Trigonal SrB2MnO6 from first principles

The starting structure is that of CaB2SnO6 (R-3), with Sn replaced by Mn, and Ca replaced by Sr.

Method
VASP relaxed the atoms and the lattice in PBE+U, with PBE PAW potentials (B, O, Mn_pv, Sr_sv), a 520 eV cutoff, Gaussian smearing of 0.05 eV, U = 3.9 eV on Mn d and 6×6×6 k-points along the computed cell's own vectors. r2SCAN was run once at that geometry, with no U, from the same starting spins. The spins are collinear and spin–orbit coupling is left out, so no moment has an orbital part. An atom's moment is the part within a sphere round it, so the atoms' moments needn't add up to the cell's. In a test, such moments on V to Ni lay typically 0.2 to 0.4 μB from measured ordered moments. In a test, a search of spin orders like the one below ended with antiparallel spins for three in four known antiferromagnets, and with parallel ones for seven in eight ferromagnets.

Computing times, on virtual CPUs of a shared server
Method | k-points | Work | Runs | Total CPU time
PBE+U (VASP) | 6×6×6 | 1 cell of 10 atoms, relaxed | 6 | 83 min
r2SCAN (VASP) | 6×6×6 | 1 cell of 10 atoms, fixed geometry | 1 | 10 min
A total includes any relaxation, mostly from another method's geometry, and further runs for band edges, spin states, other properties or references, whose cells and meshes can differ.

The PBE+U formation energy is against the pure elements, each relaxed by the same method but with no U on Mn. It includes the fitted corrections of Wang et al. (2021) that the Materials Project uses: −0.687 eV for each O and −1.668 eV for each Mn. In a test on known compounds, such values lay typically 0.05 eV per atom from measured enthalpies, and over 0.18 in one case of ten. It doesn't show whether the crystal is stable against other compounds.

Structure
The crystal is trigonal, R-3 (No. 148, hexagonal axes), with a = 4.850 Å, c = 16.644 Å. These and the sites are of the conventional cell, and the computed one has 10 atoms.

Element | Site | Position | Spin moment in PBE+U (μB) | Spin moment in r2SCAN (μB)
B | 6c | 0, 0, 0.2291 | 0.01 | 0.01
O | 18f | 0.4141, 0.0243, 0.0988 | −0.04 | −0.01
Mn | 3b | 0, 0, 1/2 | 3.18 | 2.94
Sr | 3a | 0, 0, 0 | 0.00 | 0.00

Results
Net spin moment of the 10-atom cell: PBE+U gives 3.00 μB, r2SCAN gives 3.00 μB
Formation energy: PBE+U gives −2.718 eV/atom
Volume: PBE+U gives 11.30 Å³ per atom

In PBE+U the state given has parallel spins, and a gap at the computed k-points. Its spins started with sizes of 5 μB on Mn. The crystal was first relaxed from a start with parallel spins, and two other patterns of signs were then tried at that geometry. The first state is the one given. The nearest other had antiparallel spins that cancel, and lay within 1 meV per atom of Mn of it, above or below. So small a difference leaves the true order open. The relaxation kept the symmetry of the atoms and their starting spins. Any distortions of under 0.02 Å were then averaged out.